Ti3S5Se (Cm)

This crystal was built from Hf3S5Se (Cm; itself made from HfS2 by substitution) by replacing Hf by Ti.

Method
We optimised the atoms and lattice with plane-wave r2SCAN+D3(BJ) in our DFT code, keeping the symmetry. We then ran TASK (VASP) on the result. For comparison we relaxed it with rVV10 (our DFT code).

Computing times, on virtual CPUs of a shared Intel Xeon server
Method | k-points | One run
r2SCAN+D3(BJ) (our DFT code) | 9×9×4 | 3.8 min on 1 CPU
rVV10 (our DFT code) | 9×9×4 | 1.8 min on 1 CPU
r2SCAN (our DFT code) | 9×9×4 | 2.3 min on 1 CPU
TASK (VASP) | 9×9×4 | not given
HSE06+D3(BJ) (our DFT code) | 9×9×4 | 2 min on 8 CPUs
PBEsol+DMFT (w2dynamics) | 10×10×4 | not given
One run is the wall time to compute the 9-atom cell from scratch, at fixed geometry with those k-points, plus any analysis of its bands, orbitals and charges, which differs between methods. DMFT's k-points and times are for primitive cells, which can have fewer atoms, and one run covers its bands and all the iterations of its loop.

The formation energy's elemental references include the S8 molecule. TASK is a meta-GGA for band gaps, whose exchange depends strongly on the kinetic energy density, with LDA correlation. The density of states is a broadened average over interpolated bands, and can be 20% or more from the value at the Fermi level itself.

Properties
Property | Method and value
Band gap (eV) | r2SCAN+D3(BJ) gives 0.00, rVV10 gives 0.00, TASK gives 0.20
Formation energy (eV/atom) | r2SCAN+D3(BJ) gives −1.542, rVV10 gives −1.385
Volume per atom (Å³) | r2SCAN+D3(BJ) gives 19.56, rVV10 gives 20.10
Bulk modulus (GPa) | rVV10 gives 41
Density of states at E_F (states/eV per atom) | r2SCAN+D3(BJ) gives 0.10, rVV10 gives 0.18
Shear modulus (GPa) | rVV10 gives 26

It has no band gap in r2SCAN+D3(BJ), and the states at the Fermi level are mainly Ti d and S p. Dynamical mean-field theory (PBEsol+DMFT in w2dynamics; U = 3.7 eV and J = 0.57 eV on Ti d; a static U of 3 eV on S p and 3 eV on Se p) describes the paramagnet at 600 K. Such results depend on U and J, and some true Mott insulators stay metals. The paramagnet is a Fermi liquid. It has a mass enhancement of 1.0 and no large unscreened d moment.

Stability
At 0 K, r2SCAN+D3(BJ) finds no imaginary vibration at the zone centre.

Structure
The crystal is monoclinic (Cm). Its primitive cell in extended XYZ format, in Å:
9
Lattice="0 -3.4238 0 -6.4915 1.7119 0.0367 2.3851 0 -7.9331" pbc="T T T"
S -3.052 0 -2.877
S -2.409 0 -7.665
S -4.415 -1.712 -5.486
S 0.339 0 -2.395
S -1.023 -1.712 -5.051
Se -1.836 -1.712 -0.176
Ti -4.062 -1.712 -7.894
Ti -1.341 -1.712 -2.683
Ti -2.734 0 -5.254